Monoclinic MgGeTe3 from first principles

The starting structure is that of Sb2Se3 (Pnma), with Sb replaced by equal parts of Mg and Ge and Se replaced by Te in one ordered arrangement.

Method
The geometry is from rev-vdW-DF2 (VASP, 500 eV cutoff) under symmetry constraints. Single-point runs followed with the hybrid PBE0 (VASP).

Computing times, on virtual CPUs of a shared server
Method | k-points | One run
rev-vdW-DF2 (VASP) | 2×5×2 | 4.6 min on 8 CPUs
PBE0 (VASP) | 1×3×1 | 4.5 min on 1 CPU
One run is the wall time to compute the 20-atom cell from scratch, at fixed geometry with those k-points, plus any analysis of its bands, orbitals and charges, which differs between methods.

The PBE0 k-mesh misses a band edge, which was reached by a step of 0.49 eV along the rev-vdW-DF2 bands. Spin-orbit coupling is left out of the properties listed below, though the crystal holds Te.

Structure
The crystal is monoclinic (Pm). Its primitive cell in extended XYZ format, in Å:
20
Lattice="0 10.0028 -0.0002 4.3273 0 0 0 0.172 -13.8756" pbc="T T T"
Mg 0 0.361 -1.641
Mg 0 6.703 -13.772
Mg 0 8.633 -6.872
Mg 2.164 1.563 -7.099
Ge 2.164 9.871 -11.921
Ge 2.164 5.382 -4.985
Ge 0 4.93 -8.885
Ge 2.164 3.303 -0.311
Te 0 1.884 -13.02
Te 2.164 8.349 -0.485
Te 2.164 6.841 -7.365
Te 0 3.355 -6.588
Te 2.164 1.564 -3.117
Te 0 8.348 -10.633
Te 0 6.84 -3.732
Te 2.164 3.514 -10.18
Te 0 0.646 -8.895
Te 2.164 9.52 -5.113
Te 2.164 5.521 -12.178
Te 0 4.621 -1.965

Mg has 5 Te at 2.82 to 3.17 Å.

Properties
Method | Band gap (eV) | Formation energy (eV/atom) | Volume per atom (Å³)
rev-vdW-DF2 | 0.26 | −0.282 | 30.03
PBE0 | 1.41 | n/a | n/a